Computed properties of TeSeO6 (R32)

TeSeO6 was derived from TeO3 (R-3c) by making a 2 + 2 superlattice of Te and Se (0001) planes.

r2SCAN: meta-GGA DFT (VASP), gave the structure
HSE06: hybrid DFT (VASP), at the r2SCAN geometry

Computing times, on virtual CPUs of a shared Intel Xeon server
Method | k-points | One run
r2SCAN (VASP) | 7×7×7 | 5.3 min on 2 CPUs
HSEsol (VASP) | 4×4×4 | 14 min on 16 CPUs
HSE06 (VASP) | 4×4×4 | 15 min on 16 CPUs
One run is the wall time to compute the 16-atom cell from scratch, at fixed geometry with those k-points, plus any analysis of its bands, orbitals and charges, which differs between methods.

Spin-orbit coupling is left out of the properties listed below, though the crystal holds Te. For the thermal conductivity, force constants were fitted to randomly displaced supercells, with k-meshes of their own, for the phonons' Boltzmann equation with three-phonon, four-phonon and isotope scattering. The crystal is perfect, ordered and at its 0 K volume, and conduction and scattering by electrons are left out. With r2SCAN or PBEsol, half of about 90 measured crystals came within a fifth and nine in ten within a factor of 2, not counting the softest and most anharmonic, for which no value is given. Where no program gave Born charges under r2SCAN, PBEsol's were used, which in eleven tests changed a value by up to 4%. A random alloy can conduct several times less than an ordered one, and tens of times less if its masses differ widely. A learned potential lacks long-range dipole forces, and is typically 10 to 25% from DFT.

The crystal is trigonal (R32). Its primitive cell in fractional coordinates:
a, b, c = 4.784, 4.784, 8.885 Å; α, β, γ = 74.38°, 90°, 120°
O 0.9887 0.2581 0.1357
O 0.4806 0.2419 0.6143
O 0.5158 0.75 0.375
O 0.0182 0.75 0.875
O 0.6061 0.5948 0.1357
O 0.1439 0.6244 0.6143
O 0.875 0.3908 0.375
O 0.375 0.3932 0.875
O 0.2694 0.8756 0.1357
O 0.7613 0.9052 0.6143
O 0.2342 0.1092 0.375
O 0.7318 0.1068 0.875
Se 0.2477 0.4954 0.2568
Se 0.5023 0.0046 0.4932
Te 0.7526 0.5051 0.7423
Te 0.9974 0.9949 0.0077

Method | Band gap (eV) | Formation energy (eV/atom) | Volume per atom (Å³) | Mean lattice thermal conductivity at 300 K (W/(m K))
r2SCAN | 1.43 | −0.614 | 10.46 | 33.3
HSE06 | 2.46 | n/a | n/a | n/a

In r2SCAN the gap is indirect; the valence edge is mainly O p; the conduction edge is mainly O p.

At 0 K, r2SCAN finds no imaginary vibration at the zone centre.